Computed properties of CoNbSi2 (Pmmm)

CoNbSi2 was modelled from TiVSi2 (Pmm2; itself made from TiSi by substitution) by replacing Ti by Nb, then replacing Nb by Co, then replacing V by Nb.

Method
We optimised the atoms and lattice with plane-wave PBE, keeping the symmetry. For comparison we relaxed it with the machine-learned potential PET-OMat-S and r2SCAN.

Computing times, on virtual CPUs of a shared Intel Xeon (Granite Rapids) server
Method | k-points | One run
PBE | 9×11×10 | 35 s on 1 CPU
r2SCAN | 9×11×10 | 67 s on 1 CPU
PET-OMat-S | n/a | under 1 s on 1 CPU
One run is the wall time to compute the 4-atom cell from scratch, at fixed geometry with those k-points, plus any analysis of its bands, orbitals and charges, which differs between methods.

A machine-learned potential finds that this structure, once disturbed, distorts and gains at least 173 meV per atom. The density of states is a broadened average over interpolated bands, and can be 20% or more from the value at the Fermi level itself. The properties listed below are for a state with no moment on Co. The Fermi velocity is from interpolated bands, which at times puts it 10 to 20% too low.

Structure
Orthorhombic, Pmmm (No. 47), with a = 3.508 Å, b = 3.729 Å, c = 4.086 Å
Si 1f (1/2, 1/2, 0), 1d (1/2, 0, 1/2)
Co 1a (0, 0, 0)
Nb 1g (0, 1/2, 1/2)

Stability
At 0 K, PBE finds it unstable, with imaginary vibration at the zone centre (down to 151i cm⁻¹).

Properties
Property | PBE | PET-OMat-S | r2SCAN
Formation energy (eV/atom) | −0.284 | −0.282 | n/a
Volume per atom (Å³) | 13.36 | 13.38 | 13.03
Bulk modulus (GPa) | n/a | 175 | n/a
Density of states at E_F (states/eV per atom) | 0.76 | n/a | 0.69
Highest phonon at Γ (cm⁻¹) | 406 | 390 | n/a
Mean Fermi velocity (10⁵ m/s) | 3.0 | n/a | 3.1

It has no band gap in PBE, and the states at the Fermi level are mainly Co d and Nb d.